Relaxed structures: HfRu2Si2

In HfRu2Si2, one Si atom in 10 was replaced by Ga or Ge. All runs used one cell of 25 atoms, in which the atoms and the lattice relaxed.

HfRu2Si2 (I4/mmm), relaxed in PBEsol:
{"group": "I4/mmm", "cell": {"a": 4.048, "c": 9.256}, "sites": [["Hf", "2a", 0, 0, 0], ["Ru", "4d", 0, 0.5, 0.25], ["Si", "4e", 0, 0, 0.3745]]}

HfRu2Si2 (I4/mmm), relaxed in r2SCAN+SOC:
{"group": "I4/mmm", "cell": {"a": 4.068, "c": 9.259}, "sites": [["Hf", "2a", 0, 0, 0], ["Ru", "4d", 0, 0.5, 0.25], ["Si", "4e", 0, 0, 0.3741]]}

HfRu2Si2 (I4/mmm), relaxed in HSE06:
{"group": "I4/mmm", "cell": {"a": 4.064, "c": 9.207}, "sites": [["Hf", "2a", 0, 0, 0], ["Ru", "4d", 0, 0.5, 0.25], ["Si", "4e", 0, 0, 0.3727]]}

HfRu2Si2 (I4/mmm), relaxed in HSE12s:
{"group": "I4/mmm", "cell": {"a": 4.056, "c": 9.176}, "sites": [["Hf", "2a", 0, 0, 0], ["Ru", "4d", 0, 0.5, 0.25], ["Si", "4e", 0, 0, 0.3722]]}

Ga substituting for Si in HfRu2Si2 (I4/mmm), 1 in 10, relaxed in r2SCAN:
{"group": "I4", "cell": {"a": 9.123, "c": 9.277}, "sites": [["Ga", "2a", 0, 0, 0.9836], ["Hf", "2a", 0, 0, 0.6005], ["Hf", "8c", 0.101, 0.3032, 0.1006], ["Ru", "4b", 0, 0.5, 0.3494], ["Ru", "8c", 0.0992, 0.7991, 0.3538], ["Ru", "8c", 0.1007, 0.7983, 0.8427], ["Si", "2a", 0, 0, 0.2362], ["Si", "8c", 0.1016, 0.3019, 0.725], ["Si", "8c", 0.1027, 0.3025, 0.4731]]}

Ga substituting for Si in HfRu2Si2 (I4/mmm), 1 in 10, relaxed in PBEsol:
{"group": "I4", "cell": {"a": 9.069, "c": 9.287}, "sites": [["Ga", "2a", 0, 0, 0.9849], ["Hf", "2a", 0, 0, 0.6003], ["Hf", "8c", 0.1009, 0.3027, 0.1005], ["Ru", "4b", 0, 0.5, 0.3494], ["Ru", "8c", 0.0993, 0.799, 0.354], ["Ru", "8c", 0.1004, 0.7987, 0.8426], ["Si", "2a", 0, 0, 0.2355], ["Si", "8c", 0.1017, 0.3021, 0.7242], ["Si", "8c", 0.1031, 0.3027, 0.4738]]}

Ga substituting for Si in HfRu2Si2 (I4/mmm), 1 in 10, relaxed in r2SCAN+SOC:
{"group": "I4", "cell": {"a": 9.124, "c": 9.271}, "sites": [["Ga", "2a", 0, 0, 0.9837], ["Hf", "2a", 0, 0, 0.6002], ["Hf", "8c", 0.1011, 0.303, 0.1007], ["Ru", "4b", 0, 0.5, 0.3494], ["Ru", "8c", 0.0992, 0.7991, 0.3537], ["Ru", "8c", 0.1007, 0.7983, 0.8427], ["Si", "2a", 0, 0, 0.2362], ["Si", "8c", 0.1015, 0.3019, 0.725], ["Si", "8c", 0.1027, 0.3025, 0.4731]]}

Ga substituting for Si in HfRu2Si2 (I4/mmm), 1 in 10, relaxed in HSE06:
{"group": "I4", "cell": {"a": 9.123, "c": 9.214}, "sites": [["Ga", "2a", 0, 0, 0.9816], ["Hf", "2a", 0, 0, 0.6023], ["Hf", "8c", 0.1009, 0.3044, 0.1001], ["Ru", "4b", 0, 0.5, 0.3494], ["Ru", "8c", 0.0993, 0.7993, 0.3537], ["Ru", "8c", 0.101, 0.7978, 0.8426], ["Si", "2a", 0, 0, 0.2384], ["Si", "8c", 0.1015, 0.3019, 0.7267], ["Si", "8c", 0.1025, 0.3024, 0.4717]]}

Ga substituting for Si in HfRu2Si2 (I4/mmm), 1 in 10, relaxed in HSE12s:
{"group": "I4", "cell": {"a": 9.11, "c": 9.179}, "sites": [["Ga", "2a", 0, 0, 0.9812], ["Hf", "2a", 0, 0, 0.6019], ["Hf", "8c", 0.1009, 0.3042, 0.1003], ["Ru", "4b", 0, 0.5, 0.3493], ["Ru", "8c", 0.0993, 0.7992, 0.3536], ["Ru", "8c", 0.1011, 0.7977, 0.8427], ["Si", "2a", 0, 0, 0.2392], ["Si", "8c", 0.1014, 0.3018, 0.7272], ["Si", "8c", 0.1024, 0.3023, 0.4711]]}

Ge substituting for Si in HfRu2Si2 (I4/mmm), 1 in 10, relaxed in r2SCAN:
{"group": "I4", "cell": {"a": 9.114, "c": 9.294}, "sites": [["Ge", "2a", 0, 0, 0.9822], ["Hf", "2a", 0, 0, 0.5968], ["Hf", "8c", 0.1008, 0.3052, 0.1014], ["Ru", "4b", 0, 0.5, 0.3493], ["Ru", "8c", 0.1, 0.7992, 0.3516], ["Ru", "8c", 0.1005, 0.7989, 0.846], ["Si", "2a", 0, 0, 0.2341], ["Si", "8c", 0.1006, 0.3007, 0.7248], ["Si", "8c", 0.1013, 0.3012, 0.4733]]}

Ge substituting for Si in HfRu2Si2 (I4/mmm), 1 in 10, relaxed in PBEsol:
{"group": "I4", "cell": {"a": 9.067, "c": 9.287}, "sites": [["Ge", "2a", 0, 0, 0.9827], ["Hf", "2a", 0, 0, 0.5972], ["Hf", "8c", 0.1008, 0.3045, 0.1014], ["Ru", "4b", 0, 0.5, 0.3493], ["Ru", "8c", 0.1, 0.7991, 0.3517], ["Ru", "8c", 0.1004, 0.7991, 0.8458], ["Si", "2a", 0, 0, 0.2339], ["Si", "8c", 0.1007, 0.3008, 0.7243], ["Si", "8c", 0.1014, 0.3014, 0.4737]]}

Ge substituting for Si in HfRu2Si2 (I4/mmm), 1 in 10, relaxed in r2SCAN+SOC:
{"group": "I4", "cell": {"a": 9.113, "c": 9.288}, "sites": [["Ge", "2a", 0, 0, 0.9822], ["Hf", "2a", 0, 0, 0.5969], ["Hf", "8c", 0.1008, 0.3053, 0.1014], ["Ru", "4b", 0, 0.5, 0.3493], ["Ru", "8c", 0.1, 0.7992, 0.3516], ["Ru", "8c", 0.1005, 0.7989, 0.846], ["Si", "2a", 0, 0, 0.2341], ["Si", "8c", 0.1006, 0.3007, 0.7248], ["Si", "8c", 0.1013, 0.3012, 0.4733]]}

Ge substituting for Si in HfRu2Si2 (I4/mmm), 1 in 10, relaxed in HSE06:
{"group": "I4", "cell": {"a": 9.105, "c": 9.235}, "sites": [["Ge", "2a", 0, 0, 0.9808], ["Hf", "2a", 0, 0, 0.5974], ["Hf", "8c", 0.1006, 0.3043, 0.1012], ["Ru", "4b", 0, 0.5, 0.3493], ["Ru", "8c", 0.1, 0.7992, 0.3516], ["Ru", "8c", 0.1006, 0.7988, 0.846], ["Si", "2a", 0, 0, 0.2356], ["Si", "8c", 0.1006, 0.3007, 0.7262], ["Si", "8c", 0.1012, 0.3012, 0.4719]]}

Ge substituting for Si in HfRu2Si2 (I4/mmm), 1 in 10, relaxed in HSE12s:
{"group": "I4", "cell": {"a": 9.089, "c": 9.204}, "sites": [["Ge", "2a", 0, 0, 0.9803], ["Hf", "2a", 0, 0, 0.5976], ["Hf", "8c", 0.1006, 0.3042, 0.1011], ["Ru", "4b", 0, 0.5, 0.3493], ["Ru", "8c", 0.1, 0.7993, 0.3515], ["Ru", "8c", 0.1006, 0.7987, 0.8461], ["Si", "2a", 0, 0, 0.236], ["Si", "8c", 0.1005, 0.3007, 0.7267], ["Si", "8c", 0.1011, 0.3012, 0.4714]]}
